Relaxed structures: HfTaC2

In HfTaC2, one C atom in 16 (next to 2 Hf and 4 Ta) was replaced by B or P. All runs used one cell of 32 atoms, in which the atoms and the lattice relaxed.

B substituting for C (next to 2 Hf and 4 Ta) in HfTaC2 (P4/mmm), 1 in 16, relaxed in r2SCAN (VASP):
{"group": "I4/mmm", "cell": {"a": 9.111, "c": 9.082}, "sites": [["B", "2b", 0, 0, 0.5], ["C", "2a", 0, 0, 0], ["C", "4c", 0, 0.5, 0], ["C", "8h", 0.2491, 0.2491, 0], ["C", "16n", 0, 0.2506, 0.2489], ["Hf", "4d", 0, 0.5, 0.25], ["Hf", "4e", 0, 0, 0.2458], ["Hf", "8f", 0.25, 0.25, 0.25], ["Ta", "8i", 0, 0.2522, 0], ["Ta", "8j", 0, 0.2485, 0.5]]}

B substituting for C (next to 2 Hf and 4 Ta) in HfTaC2 (P4/mmm), 1 in 16, relaxed in LDA (VASP):
{"group": "I4/mmm", "cell": {"a": 9.013, "c": 8.986}, "sites": [["B", "2b", 0, 0, 0.5], ["C", "2a", 0, 0, 0], ["C", "4c", 0, 0.5, 0], ["C", "8h", 0.2493, 0.2493, 0], ["C", "16n", 0, 0.2504, 0.2492], ["Hf", "4d", 0, 0.5, 0.25], ["Hf", "4e", 0, 0, 0.246], ["Hf", "8f", 0.25, 0.25, 0.25], ["Ta", "8i", 0, 0.2517, 0], ["Ta", "8j", 0, 0.2503, 0.5]]}

P substituting for C (next to 2 Hf and 4 Ta) in HfTaC2 (P4/mmm), 1 in 16, relaxed in r2SCAN (VASP):
{"group": "I4/mmm", "cell": {"a": 9.189, "c": 9.135}, "sites": [["C", "2a", 0, 0, 0], ["C", "4c", 0, 0.5, 0], ["C", "8h", 0.2494, 0.2494, 0], ["C", "16n", 0, 0.2505, 0.2493], ["Hf", "4d", 0, 0.5, 0.25], ["Hf", "4e", 0, 0, 0.236], ["Hf", "8f", 0.25, 0.25, 0.25], ["P", "2b", 0, 0, 0.5], ["Ta", "8i", 0, 0.2546, 0], ["Ta", "8j", 0, 0.268, 0.5]]}

P substituting for C (next to 2 Hf and 4 Ta) in HfTaC2 (P4/mmm), 1 in 16, relaxed in LDA (VASP):
{"group": "I4/mmm", "cell": {"a": 9.084, "c": 9.044}, "sites": [["C", "2a", 0, 0, 0], ["C", "4c", 0, 0.5, 0], ["C", "8h", 0.2496, 0.2496, 0], ["C", "16n", 0, 0.2504, 0.2497], ["Hf", "4d", 0, 0.5, 0.25], ["Hf", "4e", 0, 0, 0.2362], ["Hf", "8f", 0.25, 0.25, 0.25], ["P", "2b", 0, 0, 0.5], ["Ta", "8i", 0, 0.2532, 0], ["Ta", "8j", 0, 0.2673, 0.5]]}
